Relaxed structures: Hf3Nb5N8

Biaxial strain was applied to Hf3Nb5N8 in the (001) plane. Positive strain is tensile. Indices refer to the conventional cell of the ordered crystal (Fmm2). On the hexagonal axes of the simpler crystal in which Nb and Hf aren't told apart, (001) is of the type {10-10}. The atoms and the rest of the lattice relaxed, so that the only stress is the imposed one.

Hf3Nb5N8 (Fmm2), -3% biaxial strain in the (001) plane, relaxed in PBEsol (VASP):
{"group": "Fmm2", "cell": {"a": 5.832, "b": 10.651, "c": 10.627}, "sites": [["Hf", "4a", 0, 0, 0.4604], ["Hf", "8d", 0.2494, 0, 0.71], ["N", "8c", 0, 0.1269, 0.1241], ["N", "8c", 0, 0.1282, 0.6252], ["N", "16e", 0.2487, 0.1273, 0.8751], ["Nb", "4a", 0, 0, 0.9602], ["Nb", "8b", 0.25, 0.25, 0.0398], ["Nb", "8c", 0, 0.2499, 0.2904]]}

Hf3Nb5N8 (Fmm2), -1.5% biaxial strain in the (001) plane, relaxed in PBEsol (VASP):
{"group": "Fmm2", "cell": {"a": 5.922, "b": 10.816, "c": 10.519}, "sites": [["Hf", "4a", 0, 0, 0.4595], ["Hf", "8d", 0.2494, 0, 0.709], ["N", "8c", 0, 0.1271, 0.1243], ["N", "8c", 0, 0.1283, 0.6252], ["N", "16e", 0.249, 0.1274, 0.8752], ["Nb", "4a", 0, 0, 0.9592], ["Nb", "8b", 0.25, 0.25, 0.0406], ["Nb", "8c", 0, 0.2499, 0.7913]]}

Hf3Nb5N8 (Fmm2), +1.5% biaxial strain in the (001) plane, relaxed in PBEsol (VASP):
{"group": "Fmm2", "cell": {"a": 6.102, "b": 11.145, "c": 10.32}, "sites": [["Hf", "4a", 0, 0, 0.5419], ["Hf", "8d", 0.2497, 0, 0.2924], ["N", "8c", 0, 0.1275, 0.8754], ["N", "8c", 0, 0.1286, 0.375], ["N", "16e", 0.2493, 0.1278, 0.1246], ["Nb", "4a", 0, 0, 0.0423], ["Nb", "8b", 0.25, 0.25, 0.4583], ["Nb", "8c", 0, 0.2493, 0.2076]]}

Hf3Nb5N8 (Fmm2), +3% biaxial strain in the (001) plane, relaxed in PBEsol (VASP):
{"group": "Fmm2", "cell": {"a": 6.192, "b": 11.31, "c": 10.226}, "sites": [["Hf", "4a", 0, 0, 0.5422], ["Hf", "8d", 0.2498, 0, 0.2928], ["N", "8c", 0, 0.1278, 0.8753], ["N", "8c", 0, 0.1288, 0.3751], ["N", "16e", 0.2493, 0.128, 0.1245], ["Nb", "4a", 0, 0, 0.0427], ["Nb", "8b", 0.25, 0.25, 0.458], ["Nb", "8c", 0, 0.249, 0.2074]]}

Hf3Nb5N8 (Fmm2), +3% biaxial strain in the (001) plane, other dimensions held, relaxed in PBEsol (VASP):
{"group": "Fmm2", "cell": {"a": 6.192, "b": 11.31, "c": 10.415}, "sites": [["Hf", "4a", 0, 0, 0.5416], ["Hf", "8d", 0.2498, 0, 0.2922], ["N", "8c", 0, 0.1277, 0.8753], ["N", "8c", 0, 0.1287, 0.3751], ["N", "16e", 0.2494, 0.128, 0.1246], ["Nb", "4a", 0, 0, 0.042], ["Nb", "8b", 0.25, 0.25, 0.4585], ["Nb", "8c", 0, 0.2491, 0.2078]]}
